Relaxed structures: CaNiCuSi2

One point defect at a time was put into CaNiCuSi2: Ni vacancy; Cu vacancy. The perfect cell has 25 atoms. Its lattice was held, and the atoms relaxed.

CaNiCuSi2 (I-4m2), relaxed in PBEsol:
{"group": "I-4m2", "cell": {"a": 3.983, "c": 9.636}, "sites": [["Ca", "2a", 0, 0, 0], ["Cu", "2c", 0, 0.5, 0.25], ["Ni", "2d", 0, 0.5, 0.75], ["Si", "4e", 0, 0, 0.3741]]}

CaNiCuSi2 (I-4m2), relaxed in r2SCAN+rVV10:
{"group": "I-4m2", "cell": {"a": 3.997, "c": 9.655}, "sites": [["Ca", "2a", 0, 0, 0], ["Cu", "2c", 0, 0.5, 0.25], ["Ni", "2d", 0, 0.5, 0.75], ["Si", "4e", 0, 0, 0.3739]]}

A neutral Ni vacancy in CaNiCuSi2 (I-4m2), 25-atom cell, relaxed in r2SCAN:
{"group": "I-4", "cell": {"a": 8.967, "c": 9.675}, "sites": [["Ca", "2b", 0, 0, 0.5], ["Ca", "8g", 0.0981, 0.6969, 0.9921], ["Cu", "2c", 0, 0.5, 0.25], ["Cu", "8g", 0.1047, 0.1972, 0.7502], ["Ni", "8g", 0.0928, 0.2048, 0.2478], ["Si", "4e", 0, 0, 0.1267], ["Si", "8g", 0.1, 0.6977, 0.3795], ["Si", "8g", 0.1044, 0.7105, 0.6301]]}

A neutral Ni vacancy in CaNiCuSi2 (I-4m2), 25-atom cell, relaxed in PBEsol:
{"group": "I-4", "cell": {"a": 8.907, "c": 9.636}, "sites": [["Ca", "2b", 0, 0, 0.5], ["Ca", "8g", 0.0989, 0.6981, 0.9932], ["Cu", "2c", 0, 0.5, 0.25], ["Cu", "8g", 0.1061, 0.1961, 0.7499], ["Ni", "8g", 0.0936, 0.205, 0.2478], ["Si", "4e", 0, 0, 0.1264], ["Si", "8g", 0.0992, 0.6969, 0.3808], ["Si", "8g", 0.102, 0.7075, 0.6321]]}

A neutral Ni vacancy in CaNiCuSi2 (I-4m2), 25-atom cell, relaxed in r2SCAN+rVV10:
{"group": "I-4", "cell": {"a": 8.938, "c": 9.655}, "sites": [["Ca", "2b", 0, 0, 0.5], ["Ca", "8g", 0.0983, 0.6973, 0.9923], ["Cu", "2c", 0, 0.5, 0.25], ["Cu", "8g", 0.1051, 0.1968, 0.7501], ["Ni", "8g", 0.0931, 0.2049, 0.2478], ["Si", "4e", 0, 0, 0.1265], ["Si", "8g", 0.0997, 0.6975, 0.38], ["Si", "8g", 0.1037, 0.7095, 0.6306]]}

A neutral Cu vacancy in CaNiCuSi2 (I-4m2), 25-atom cell, relaxed in r2SCAN:
{"group": "I-4", "cell": {"a": 8.967, "c": 9.675}, "sites": [["Ca", "2c", 0, 0.5, 0.25], ["Ca", "8g", 0.1008, 0.2011, 0.7548], ["Cu", "8g", 0.097, 0.7044, 0.5003], ["Ni", "2b", 0, 0, 0.5], ["Ni", "8g", 0.1076, 0.6948, 0.0024], ["Si", "4f", 0, 0.5, 0.6228], ["Si", "8g", 0.0944, 0.1921, 0.107], ["Si", "8g", 0.097, 0.1945, 0.3679]]}

A neutral Cu vacancy in CaNiCuSi2 (I-4m2), 25-atom cell, relaxed in PBEsol:
{"group": "I-4", "cell": {"a": 8.907, "c": 9.636}, "sites": [["Ca", "2c", 0, 0.5, 0.25], ["Ca", "8g", 0.1018, 0.2027, 0.7531], ["Cu", "8g", 0.0994, 0.7036, 0.4994], ["Ni", "2b", 0, 0, 0.5], ["Ni", "8g", 0.1089, 0.6931, 0.0032], ["Si", "4f", 0, 0.5, 0.6229], ["Si", "8g", 0.0905, 0.1847, 0.1033], ["Si", "8g", 0.096, 0.1933, 0.3666]]}

A neutral Cu vacancy in CaNiCuSi2 (I-4m2), 25-atom cell, relaxed in r2SCAN+rVV10:
{"group": "I-4", "cell": {"a": 8.938, "c": 9.655}, "sites": [["Ca", "2c", 0, 0.5, 0.25], ["Ca", "8g", 0.1011, 0.2015, 0.7545], ["Cu", "8g", 0.0974, 0.7044, 0.5002], ["Ni", "2b", 0, 0, 0.5], ["Ni", "8g", 0.108, 0.6944, 0.0025], ["Si", "4f", 0, 0.5, 0.623], ["Si", "8g", 0.0936, 0.1908, 0.1065], ["Si", "8g", 0.0968, 0.1942, 0.3673]]}
